Relaxed structures: BaMg7Al5

One point defect at a time was put into BaMg7Al5: Mg vacancy (next to 6 Al, 1 Ba and 7 Mg); Al vacancy (next to 3 Al and 7 Mg); Al interstitial. The perfect cell has 26 atoms. Its lattice was held, and the atoms relaxed.

BaMg7Al5 (Cm), relaxed in r2SCAN (VASP):
{"group": "Cm", "cell": {"a": 11.504, "b": 9.918, "c": 5.694, "beta": 119.67}, "sites": [["Al", "2a", 0.2795, 0.5, 0.2801], ["Al", "4b", 0.2537, 0.2545, 0.5037], ["Al", "4b", 0.2541, 0.2545, 0.0039], ["Ba", "2a", 0.0003, 0, 0.0001], ["Mg", "2a", 0.1522, 0.5, 0.6527], ["Mg", "2a", 0.2301, 0, 0.7296], ["Mg", "2a", 0.357, 0, 0.356], ["Mg", "4b", 0.0035, 0.2152, 0.5033], ["Mg", "4b", 0.0065, 0.3533, 0.0072]]}

BaMg7Al5 (Cm), relaxed in PBEsol (VASP):
{"group": "Cm", "cell": {"a": 11.481, "b": 9.898, "c": 5.685, "beta": 119.68}, "sites": [["Al", "2a", 0.2815, 0.5, 0.2822], ["Al", "4b", 0.2541, 0.2546, 0.5042], ["Al", "4b", 0.2545, 0.2546, 0.0041], ["Ba", "2a", 0.4993, 0.5, 0.9993], ["Mg", "2a", 0.1523, 0.5, 0.6526], ["Mg", "2a", 0.2285, 0, 0.728], ["Mg", "2a", 0.3556, 0, 0.3546], ["Mg", "4b", 0.0037, 0.2135, 0.5035], ["Mg", "4b", 0.0063, 0.3525, 0.0071]]}

A neutral Mg vacancy (next to 6 Al, 1 Ba and 7 Mg) in BaMg7Al5 (Cm), 26-atom cell, relaxed in r2SCAN (VASP):
25
Lattice="-2.847 4.9589 -4.9978 -2.847 -4.9589 -4.9978 -8.541 -4.9589 4.9978" pbc="T T T"
Ba -5.681 0 -9.971
Al -7.09 -2.514 -7.449
Al -4.266 -2.512 -7.438
Mg -5.703 0 -6.249
Mg -11.392 -2.832 -4.983
Mg -5.69 -2.867 -4.947
Mg -8.564 -1.461 -4.944
Mg -2.825 -1.455 -4.915
Mg -2.825 1.455 -4.915
Mg -11.397 -4.959 -2.683
Mg -5.686 -4.959 -2.674
Al -9.983 -2.434 -2.474
Al -7.128 -2.425 -2.493
Al -4.243 -2.445 -2.451
Al -7.128 2.425 -2.493
Al -1.419 -2.447 -2.441
Al -8.562 0 -2.263
Al -2.82 0 -2.207
Mg -8.53 -4.959 -1.457
Ba -5.704 0 -0.105
Mg -8.545 -2.127 0.014
Mg -5.717 -3.498 0.054
Mg -2.843 -2.092 0.051
Mg -8.556 -4.959 1.513
Al -7.136 -2.524 2.524

A neutral Mg vacancy (next to 6 Al, 1 Ba and 7 Mg) in BaMg7Al5 (Cm), 26-atom cell, relaxed in PBEsol (VASP):
25
Lattice="-2.8423 4.9492 -4.9877 -2.8423 -4.9492 -4.9877 -8.5269 -4.9492 4.9877" pbc="T T T"
Ba -5.673 0 -9.956
Al -4.264 -2.506 -7.422
Mg -5.697 0 -6.227
Mg -11.372 -2.84 -4.97
Mg -5.681 -2.875 -4.937
Mg -8.54 -1.466 -4.933
Mg -2.83 -1.461 -4.91
Mg -2.83 1.461 -4.91
Mg -11.38 -4.949 -2.696
Mg -5.675 -4.949 -2.682
Al -9.964 -2.429 -2.465
Al -7.102 -2.405 -2.483
Al -7.102 2.405 -2.483
Al -4.248 -2.427 -2.445
Al -1.421 -2.444 -2.435
Al -4.248 2.427 -2.445
Al -8.542 0 -2.237
Al -2.821 0 -2.19
Mg -8.514 -4.949 -1.473
Ba -5.693 0 -0.115
Mg -8.53 -2.109 0.017
Mg -5.698 -3.484 0.055
Mg -2.839 -2.074 0.051
Mg -8.541 -4.949 1.513
Al -7.122 -2.52 2.523

A neutral Al vacancy (next to 3 Al and 7 Mg) in BaMg7Al5 (Cm), 26-atom cell, relaxed in r2SCAN (VASP):
25
Lattice="-2.847 4.9589 -4.9978 -2.847 -4.9589 -4.9978 -8.541 -4.9589 4.9978" pbc="T T T"
Al -7.119 -2.503 -7.471
Mg -5.657 -0.034 -6.401
Mg -11.392 -2.832 -4.975
Ba -8.554 -4.913 -4.944
Mg -5.684 -2.802 -4.93
Mg -2.846 -1.474 -4.913
Mg -8.54 -1.431 -4.941
Mg -2.856 1.43 -4.938
Mg -5.675 -0.012 -3.46
Mg -11.391 -4.975 -2.691
Mg -5.648 -4.889 -2.682
Al -9.967 -7.474 -2.454
Al -9.962 -2.442 -2.459
Al -7.142 -2.438 -2.461
Al -1.436 -2.446 -2.477
Al -7.109 2.469 -2.495
Al -1.433 2.4 -2.434
Al -8.533 0.017 -2.221
Al -2.85 -0.006 -2.217
Mg -8.545 -4.963 -1.421
Mg -2.894 -2.156 -0.029
Mg -8.539 -2.13 0.041
Ba -11.365 -0.061 -0.041
Mg -5.735 -3.491 0.091
Mg -8.525 -4.963 1.506

A neutral Al vacancy (next to 3 Al and 7 Mg) in BaMg7Al5 (Cm), 26-atom cell, relaxed in PBEsol (VASP):
25
Lattice="-2.8423 4.9492 -4.9877 -2.8423 -4.9492 -4.9877 -8.5269 -4.9492 4.9877" pbc="T T T"
Al -7.107 -2.497 -7.453
Mg -5.656 -0.022 -6.401
Mg -11.373 -2.843 -4.962
Ba -8.543 -4.896 -4.934
Mg -5.669 -2.811 -4.915
Mg -2.852 -1.487 -4.891
Mg -8.525 -1.432 -4.933
Mg -2.853 1.434 -4.929
Mg -5.651 -0.025 -3.441
Mg -11.373 -4.966 -2.695
Mg -5.63 -4.876 -2.698
Al -9.947 -2.438 -2.45
Al -7.122 -2.431 -2.45
Al -1.441 -2.447 -2.47
Al -7.097 2.466 -2.487
Al -9.951 -7.463 -2.444
Al -1.43 2.395 -2.426
Al -8.517 0.017 -2.203
Al -2.853 -0.013 -2.193
Mg -8.525 -4.953 -1.431
Ba -11.344 -0.065 -0.055
Mg -8.525 -2.109 0.043
Mg -2.9 -2.132 -0.034
Mg -5.717 -3.468 0.075
Mg -8.515 -4.956 1.504

A neutral Al interstitial in BaMg7Al5 (Cm), 26-atom cell, relaxed in r2SCAN (VASP):
27
Lattice="-2.847 4.9589 -4.9978 -2.847 -4.9589 -4.9978 -8.541 -4.9589 4.9978" pbc="T T T"
Al -4.275 -2.465 -7.353
Al -4.275 2.465 -7.353
Al -9.797 -2.501 -7.28
Al -7.025 -2.516 -7.333
Mg -5.592 0 -6.326
Mg -8.177 -1.509 -4.865
Mg -2.957 -1.521 -4.938
Mg -2.957 1.521 -4.938
Mg -5.584 -2.868 -4.814
Mg -11.235 -2.66 -4.753
Ba -8.437 -4.959 -4.73
Mg -5.592 0 -3.312
Mg -11.257 -4.959 -2.643
Mg -5.546 -4.959 -2.595
Al -9.778 -7.475 -2.298
Al -6.95 -2.458 -2.282
Al -9.778 -2.443 -2.298
Al -4.178 -2.443 -2.335
Al -3.011 0 -1.812
Al -8.153 0 -1.712
Mg -8.335 -4.959 -1.263
Ba -11.223 0 -0.059
Mg -5.33 -3.45 0.132
Mg -8.388 -2.299 0.244
Mg -2.737 -2.09 0.184
Mg -9.6 -4.959 1.434
Al -7.099 -4.959 1.476

A neutral Al interstitial in BaMg7Al5 (Cm), 26-atom cell, relaxed in PBEsol (VASP):
27
Lattice="-2.8423 4.9492 -4.9877 -2.8423 -4.9492 -4.9877 -8.5269 -4.9492 4.9877" pbc="T T T"
Al -9.786 -2.497 -7.264
Al -7.01 -2.513 -7.321
Al -4.262 -2.459 -7.337
Al -4.262 2.459 -7.337
Mg -5.582 0 -6.328
Mg -8.167 -1.52 -4.862
Mg -2.944 -1.526 -4.935
Mg -2.944 1.526 -4.935
Mg -5.572 -2.867 -4.8
Ba -8.419 -4.949 -4.722
Mg -11.216 -2.661 -4.743
Mg -5.592 0 -3.301
Mg -11.242 -4.949 -2.674
Mg -5.536 -4.949 -2.608
Al -9.771 -7.456 -2.285
Al -6.943 -2.453 -2.276
Al -9.771 -2.442 -2.285
Al -4.168 -2.436 -2.333
Al -3.009 0 -1.783
Al -8.14 0 -1.659
Mg -8.328 -4.949 -1.274
Ba -11.207 0 -0.077
Mg -5.325 -3.429 0.126
Mg -8.374 -2.289 0.245
Mg -2.73 -2.082 0.188
Mg -9.582 -4.949 1.439
Al -7.074 -4.949 1.488
